Relaxed structures: Ag8CuNi

Biaxial strain was applied to Ag8CuNi in the (001) plane. Positive strain is tensile. Indices refer to the conventional cell of the ordered crystal (Cmmm). On the tetragonal axes of the simpler crystal in which Ni and Cu aren't told apart, (001) is of the type {110}. The atoms and the rest of the lattice relaxed, so that the only stress is the imposed one.

Ag8CuNi (Cmmm), relaxed in r2SCAN:
{"group": "Cmmm", "cell": {"a": 4.047, "b": 19.574, "c": 4.032}, "sites": [["Ag", "4i", 0, 0.1963, 0], ["Ag", "4i", 0, 0.4109, 0], ["Ag", "4j", 0, 0.0889, 0.5], ["Ag", "4j", 0, 0.3036, 0.5], ["Cu", "2c", 0, 0.5, 0.5], ["Ni", "2a", 0, 0, 0]]}

Ag8CuNi (Cmmm), relaxed in HSE06:
{"group": "Cmmm", "cell": {"a": 4.082, "b": 19.778, "c": 4.056}, "sites": [["Ag", "4i", 0, 0.1963, 0], ["Ag", "4i", 0, 0.4108, 0], ["Ag", "4j", 0, 0.089, 0.5], ["Ag", "4j", 0, 0.3036, 0.5], ["Cu", "2c", 0, 0.5, 0.5], ["Ni", "2a", 0, 0, 0]]}

Ag8CuNi (Cmmm), relaxed in HISS:
{"group": "Cmmm", "cell": {"a": 4.082, "b": 19.792, "c": 4.053}, "sites": [["Ag", "4i", 0, 0.1962, 0], ["Ag", "4i", 0, 0.4109, 0], ["Ag", "4j", 0, 0.0889, 0.5], ["Ag", "4j", 0, 0.3036, 0.5], ["Cu", "2c", 0, 0.5, 0.5], ["Ni", "2a", 0, 0, 0]]}

Ag8CuNi (Cmmm), -3% biaxial strain in the (001) plane, relaxed in r2SCAN:
{"group": "Cmmm", "cell": {"a": 3.926, "b": 18.987, "c": 4.19}, "sites": [["Ag", "4i", 0, 0.1963, 0], ["Ag", "4i", 0, 0.4107, 0], ["Ag", "4j", 0, 0.0891, 0.5], ["Ag", "4j", 0, 0.3036, 0.5], ["Cu", "2c", 0, 0.5, 0.5], ["Ni", "2a", 0, 0, 0]]}

Ag8CuNi (Cmmm), -3% biaxial strain in the (001) plane, relaxed in PBEsol:
{"group": "Cmmm", "cell": {"a": 3.885, "b": 18.761, "c": 4.149}, "sites": [["Ag", "4i", 0, 0.1966, 0], ["Ag", "4i", 0, 0.4101, 0], ["Ag", "4j", 0, 0.0897, 0.5], ["Ag", "4j", 0, 0.3035, 0.5], ["Cu", "2c", 0, 0.5, 0.5], ["Ni", "2a", 0, 0, 0]]}

Ag8CuNi (Cmmm), -3% biaxial strain in the (001) plane, relaxed in HSE06:
{"group": "Cmmm", "cell": {"a": 3.96, "b": 19.185, "c": 4.214}, "sites": [["Ag", "4i", 0, 0.1962, 0], ["Ag", "4i", 0, 0.4107, 0], ["Ag", "4j", 0, 0.0892, 0.5], ["Ag", "4j", 0, 0.3036, 0.5], ["Cu", "2c", 0, 0.5, 0.5], ["Ni", "2a", 0, 0, 0]]}

Ag8CuNi (Cmmm), -1.5% biaxial strain in the (001) plane, relaxed in r2SCAN:
{"group": "Cmmm", "cell": {"a": 3.987, "b": 19.281, "c": 4.112}, "sites": [["Ag", "4i", 0, 0.1963, 0], ["Ag", "4i", 0, 0.4108, 0], ["Ag", "4j", 0, 0.0889, 0.5], ["Ag", "4j", 0, 0.3036, 0.5], ["Cu", "2c", 0, 0.5, 0.5], ["Ni", "2a", 0, 0, 0]]}

Ag8CuNi (Cmmm), -1.5% biaxial strain in the (001) plane, relaxed in PBEsol:
{"group": "Cmmm", "cell": {"a": 3.945, "b": 19.051, "c": 4.072}, "sites": [["Ag", "4i", 0, 0.1966, 0], ["Ag", "4i", 0, 0.4102, 0], ["Ag", "4j", 0, 0.0896, 0.5], ["Ag", "4j", 0, 0.3035, 0.5], ["Cu", "2c", 0, 0.5, 0.5], ["Ni", "2a", 0, 0, 0]]}

Ag8CuNi (Cmmm), -1.5% biaxial strain in the (001) plane, relaxed in HSE06:
{"group": "Cmmm", "cell": {"a": 4.021, "b": 19.481, "c": 4.136}, "sites": [["Ag", "4i", 0, 0.1962, 0], ["Ag", "4i", 0, 0.4108, 0], ["Ag", "4j", 0, 0.0891, 0.5], ["Ag", "4j", 0, 0.3036, 0.5], ["Cu", "2c", 0, 0.5, 0.5], ["Ni", "2a", 0, 0, 0]]}

Ag8CuNi (Cmmm), +1.5% biaxial strain in the (001) plane, relaxed in r2SCAN:
{"group": "Cmmm", "cell": {"a": 4.108, "b": 19.868, "c": 3.947}, "sites": [["Ag", "4i", 0, 0.1963, 0], ["Ag", "4i", 0, 0.4109, 0], ["Ag", "4j", 0, 0.089, 0.5], ["Ag", "4j", 0, 0.3036, 0.5], ["Cu", "2c", 0, 0.5, 0.5], ["Ni", "2a", 0, 0, 0]]}

Ag8CuNi (Cmmm), +1.5% biaxial strain in the (001) plane, relaxed in PBEsol:
{"group": "Cmmm", "cell": {"a": 4.065, "b": 19.631, "c": 3.911}, "sites": [["Ag", "4i", 0, 0.1966, 0], ["Ag", "4i", 0, 0.4102, 0], ["Ag", "4j", 0, 0.0897, 0.5], ["Ag", "4j", 0, 0.3034, 0.5], ["Cu", "2c", 0, 0.5, 0.5], ["Ni", "2a", 0, 0, 0]]}

Ag8CuNi (Cmmm), +1.5% biaxial strain in the (001) plane, relaxed in HSE06:
{"group": "Cmmm", "cell": {"a": 4.143, "b": 20.075, "c": 3.975}, "sites": [["Ag", "4i", 0, 0.1962, 0], ["Ag", "4i", 0, 0.4108, 0], ["Ag", "4j", 0, 0.089, 0.5], ["Ag", "4j", 0, 0.3035, 0.5], ["Cu", "2c", 0, 0.5, 0.5], ["Ni", "2a", 0, 0, 0]]}

Ag8CuNi (Cmmm), +3% biaxial strain in the (001) plane, relaxed in r2SCAN:
{"group": "Cmmm", "cell": {"a": 4.169, "b": 20.162, "c": 3.863}, "sites": [["Ag", "4i", 0, 0.1964, 0], ["Ag", "4i", 0, 0.4109, 0], ["Ag", "4j", 0, 0.0891, 0.5], ["Ag", "4j", 0, 0.3035, 0.5], ["Cu", "2c", 0, 0.5, 0.5], ["Ni", "2a", 0, 0, 0]]}

Ag8CuNi (Cmmm), +3% biaxial strain in the (001) plane, relaxed in PBEsol:
{"group": "Cmmm", "cell": {"a": 4.125, "b": 19.922, "c": 3.828}, "sites": [["Ag", "4i", 0, 0.1967, 0], ["Ag", "4i", 0, 0.4101, 0], ["Ag", "4j", 0, 0.0899, 0.5], ["Ag", "4j", 0, 0.3034, 0.5], ["Cu", "2c", 0, 0.5, 0.5], ["Ni", "2a", 0, 0, 0]]}

Ag8CuNi (Cmmm), +3% biaxial strain in the (001) plane, relaxed in HSE06:
{"group": "Cmmm", "cell": {"a": 4.205, "b": 20.371, "c": 3.894}, "sites": [["Ag", "4i", 0, 0.1963, 0], ["Ag", "4i", 0, 0.4107, 0], ["Ag", "4j", 0, 0.0892, 0.5], ["Ag", "4j", 0, 0.3034, 0.5], ["Cu", "2c", 0, 0.5, 0.5], ["Ni", "2a", 0, 0, 0]]}

Ag8CuNi (Cmmm), +3% biaxial strain in the (001) plane, relaxed in HISS:
{"group": "Cmmm", "cell": {"a": 4.205, "b": 20.385, "c": 3.893}, "sites": [["Ag", "4i", 0, 0.1962, 0], ["Ag", "4i", 0, 0.4108, 0], ["Ag", "4j", 0, 0.0891, 0.5], ["Ag", "4j", 0, 0.3035, 0.5], ["Cu", "2c", 0, 0.5, 0.5], ["Ni", "2a", 0, 0, 0]]}

Ag8CuNi (Cmmm), +3% biaxial strain in the (001) plane, other dimensions held, relaxed in r2SCAN:
{"group": "Cmmm", "cell": {"a": 4.169, "b": 20.162, "c": 4.032}, "sites": [["Ag", "4i", 0, 0.196, 0], ["Ag", "4i", 0, 0.4117, 0], ["Ag", "4j", 0, 0.0881, 0.5], ["Ag", "4j", 0, 0.3037, 0.5], ["Cu", "2c", 0, 0.5, 0.5], ["Ni", "2a", 0, 0, 0]]}

Ag8CuNi (Cmmm), +3% biaxial strain in the (001) plane, other dimensions held, relaxed in PBEsol:
{"group": "Cmmm", "cell": {"a": 4.125, "b": 19.922, "c": 3.994}, "sites": [["Ag", "4i", 0, 0.1964, 0], ["Ag", "4i", 0, 0.4108, 0], ["Ag", "4j", 0, 0.089, 0.5], ["Ag", "4j", 0, 0.3035, 0.5], ["Cu", "2c", 0, 0.5, 0.5], ["Ni", "2a", 0, 0, 0]]}

Ag8CuNi (Cmmm), +3% biaxial strain in the (001) plane, other dimensions held, relaxed in HSE06:
{"group": "Cmmm", "cell": {"a": 4.205, "b": 20.371, "c": 4.056}, "sites": [["Ag", "4i", 0, 0.196, 0], ["Ag", "4i", 0, 0.4115, 0], ["Ag", "4j", 0, 0.0882, 0.5], ["Ag", "4j", 0, 0.3036, 0.5], ["Cu", "2c", 0, 0.5, 0.5], ["Ni", "2a", 0, 0, 0]]}
